Crystal record: Li2MgPb (P63/mmc)

This crystal was derived from Na2MgPb (P63/mmc) by replacing Na by Li.

Structure relaxed by PBEsol in the program VASP. Relaxed separately: the machine-learned potential MACE-MPA-0.

Computing times, on virtual CPUs of a shared server
Method | k-points | One run
PBEsol (VASP) | 6×6×3 | 54 s on 1 CPU
MACE-MPA-0 | n/a | under 1 s on 1 CPU
One run is the wall time to compute the 8-atom cell from scratch, at fixed geometry with those k-points, plus any analysis of its bands, orbitals and charges, which differs between methods.

The crystal is hexagonal, P63/mmc (No. 194), with a = 4.861 Å, c = 8.625 Å. Its sites are Li 4f (2/3, 1/3, 0.081); Mg 2b (0, 0, 1/4); Pb 2c (1/3, 2/3, 1/4).

Property | PBEsol | MACE-MPA-0
Formation energy (eV/atom) | −0.252 | −0.213
Volume per atom (Å³) | 22.06 | 22.72
Bulk modulus (GPa) | n/a | 29

It has no band gap in PBEsol.

A sample of this composition has been made, with a cell that fits Fm-3m (Pauly et al., 1968).

At 0 K, MACE-MPA-0 finds it unstable, with imaginary vibration at the zone centre (down to 84i cm⁻¹).